Crystal record: Pt2Ga (P63/mmc)

This crystal was built from Pt2Al (P63/mmc) by replacing Al by Ga.

We optimised the atoms and lattice with plane-wave r2SCAN in our DFT code, keeping the symmetry. For comparison we relaxed it with the hybrid HSE06 (our DFT code), PBEsol (our DFT code) and r2SCAN+SOC (our DFT code).

Computing times, on virtual CPUs of a shared AMD EPYC server
Method | k-points | One run
r2SCAN (our DFT code) | 10×10×7 | 32 s on 1 CPU
r2SCAN (VASP) | 10×10×7 | not given
PBEsol (our DFT code) | 10×10×7 | 26 s on 1 CPU
HLE17 (VASP) | 10×10×7 | not given
r2SCAN+SOC (our DFT code) | 10×10×7 | 93 s on 1 CPU
HSE06 (our DFT code) | 8×8×6 | 47 s on 4 CPUs
One run is the wall time to compute the 6-atom cell from scratch, at fixed geometry with those k-points, plus any analysis of its bands, orbitals and charges, which differs between methods.

A machine-learned potential finds that this structure, once disturbed, distorts and gains at least 50 meV per atom. HSE06 tends to make a metal's bands too wide and its moments too large, so a GGA is often nearer to measurement. The density of states is a broadened average over interpolated bands, and can be 20% or more from the value at the Fermi level itself.

The crystal is hexagonal (P63/mmc). Its primitive cell in JSON:
{"lattice_angstrom": [[4.3055, 0.0, 0.0], [-2.1527, 3.7286, 0.0], [0.0, 0.0, 5.6091]], "species": ["Ga", "Ga", "Pt", "Pt", "Pt", "Pt"], "fractional": [[0.3333, 0.6667, 0.75], [0.6667, 0.3333, 0.25], [0.0, 0.0, 0.0], [0.0, 0.0, 0.5], [0.3333, 0.6667, 0.25], [0.6667, 0.3333, 0.75]]}

Property | r2SCAN | HSE06 | PBEsol | r2SCAN+SOC
Formation energy (eV/atom) | −0.530 | −0.679 | −0.511 | −0.483
Volume per atom (Å³) | 15.01 | 14.97 | 14.80 | 14.98
Bulk modulus (GPa) | n/a | n/a | 226 | n/a
Density of states at E_F (states/eV per atom) | 0.27 | 0.20 | 0.32 | 0.29
Highest phonon at Γ (cm⁻¹) | n/a | 224 | 226 | n/a

It has no band gap in r2SCAN, and the states at the Fermi level are mainly Pt d. It has none in HSE06 either.

At 0 K, PBEsol finds no imaginary vibration at the zone centre, though the machine-learned potential PET-OMat-S finds it unstable, with imaginary vibration in a supercell of 48 atoms (down to 29i cm⁻¹).